Computed properties of HfTi3Zn2 (P4mm)

This crystal was modelled from HfTi3Cu2 (P4mm) by replacing Cu by Zn.

Method
We optimised the atoms and lattice with plane-wave r2SCAN in our DFT code, keeping the symmetry. For comparison we relaxed it with PBEsol (our DFT code).

Computing times, on virtual CPUs of a shared AMD EPYC server
Method | k-points | One run
r2SCAN (our DFT code) | 12×12×3 | 51 s on 1 CPU
PBEsol (our DFT code) | 12×12×3 | 37 s on 1 CPU
OFR2 (VASP) | 12×12×3 | not given
r2SCAN+SOC (our DFT code) | 12×12×3 | 2.2 min on 2 CPUs
HSE06 (our DFT code) | 10×10×3 | 70 s on 4 CPUs
One run is the wall time to compute the 6-atom cell from scratch, at fixed geometry with those k-points, plus any analysis of its bands, orbitals and charges, which differs between methods.

The plasma energy is the unscreened one, from the bands' slopes on the Fermi surface, which was sampled on a fine grid of its own, and not on the k-mesh. It is not the plasmon's energy, which is shifted by transitions between bands. Among metals that have been measured, Drude fits to optical data mostly come within 10% of such values for simple and noble metals. They are up to about 40% lower for transition metals and their compounds, and lower still for strongly correlated ones. The mean over directions is a root mean square. Spin-orbit coupling can matter with Hf: in tests on metals with 5d elements, it lowered the plasma energy by 5% typically and 17% at most. The product ρλ of resistivity and mean free path follows from the Fermi surface alone, which was sampled on a fine grid of its own, and not on the k-mesh. It assumes one mean free path λ for all electrons, and gives neither ρ nor λ by itself. The smaller it is, the less resistivity a thin film's or wire's surfaces add. As a guide to real films it is rough: among metals that have been measured, fits to resistivity against thickness match it for some, and are larger for most, at times tenfold. The mean over directions is a harmonic one, and can be far from the value in any one direction: here the values in the basal plane and along c differ by a factor of up to 1.8. Spin-orbit coupling can matter with Hf: in tests on W and Pt, it raised ρλ by 10 to 25%.

Properties
Property | r2SCAN | PBEsol
Formation energy (eV/atom) | −0.180 | −0.158
Volume per atom (Å³) | 16.94 | 16.53
Drude plasma energy (mean over directions), in eV | 3.73 | 3.71
Resistivity times mean free path, ρλ (mean over directions), in 10⁻¹⁶ Ω m² | 11.8 | 11.0

It has no band gap in r2SCAN, and the states at the Fermi level are mainly Ti d. It has none in HSE06 either.

Stability
At 0 K, PBEsol finds an imaginary vibration in a supercell of 192 atoms, which may only come from too few k-points, though PBEsol in the program VASP finds no imaginary vibration at the zone centre.

Structure
The crystal is tetragonal (P4mm). Its primitive cell in POSCAR format:
HfTi3Zn2
1.0
3.095 0 0
0 3.095 0
0 0 10.6099
Ti Zn Hf
3 2 1
Direct
0 0 0.3332
0.5 0.5 0.4994
0.5 0.5 0.8139
0 0 0.655
0.5 0.5 0.1799
0 0 0.9994